Ta3Nb4VC2N6 (Cm)

This crystal was built from Ta3Nb4VN8 (Cm; itself made from NbN by substitution) by replacing 25% of the N by C in an ordered pattern.

Method
The geometry is from r2SCAN (our DFT code, 500 eV cutoff) under symmetry constraints. Values from the machine-learned potential MACE-MPA-0 follow a separate relaxation.

Computing times, on virtual CPUs of a shared Intel Xeon (Granite Rapids) server
Method | k-points | One run
r2SCAN (our DFT code) | 10×4×10 | 3.3 min on 6 CPUs
r2SCAN (VASP) | 10×4×10 | not given
r2SCAN+SOC (our DFT code) | 10×4×10 | 9.5 min on 6 CPUs
MACE-MPA-0 | n/a | under 1 s on 1 CPU
One run is the wall time to compute the 16-atom cell from scratch, at fixed geometry with those k-points, plus any analysis of its bands, orbitals and charges, which differs between methods.

The density of states is a broadened average over interpolated bands, and can be 20% or more from the value at the Fermi level itself. The formation energy's elemental references include diamond-cubic C.

Structure
The crystal is monoclinic (Cm). Its primitive cell in extended XYZ format, in Å:
16
Lattice="0.5241 -2.9052 0 -2.7382 -0.494 -7.1185 7.7785 2.9031 0.0323" pbc="T T T"
N -1.7 -1.806 -6.843
N 3.035 -0.952 -5.022
N 5.12 0.924 -4.132
N -0.608 -0.11 -3.224
N 2.021 -1.135 -2.332
N 4.089 0.738 -1.48
C 0.372 0.067 -5.919
C 6.816 -0.27 -0.606
V -0.066 -1.512 -1.623
Nb 1.922 -1.153 -6.946
Nb 0.944 -1.33 -4.262
Nb 3.048 0.55 -3.396
Nb 5.686 -0.474 -2.473
Ta 2.024 0.365 -0.74
Ta 4.055 0.732 -6.1
Ta -1.652 -0.298 -5.183

Properties
Property | Method and value
Formation energy (eV/atom) | r2SCAN gives −1.073, MACE-MPA-0 gives −0.809
Volume per atom (Å³) | r2SCAN gives 10.71, MACE-MPA-0 gives 10.87
Bulk modulus (GPa) | MACE-MPA-0 gives 332
Density of states within 0.4 eV of E_F (states/eV per atom) | r2SCAN gives 0.35

It has no band gap in r2SCAN, and the states at the Fermi level are mainly Nb d and Ta d.

Stability
At 0 K, MACE-MPA-0 finds no imaginary vibration in a supercell of 64 atoms. Its r2SCAN energy of mixing from Ta3Nb4VN8 and Ta3Nb4VC8 in the Cm structure is −22 meV/atom.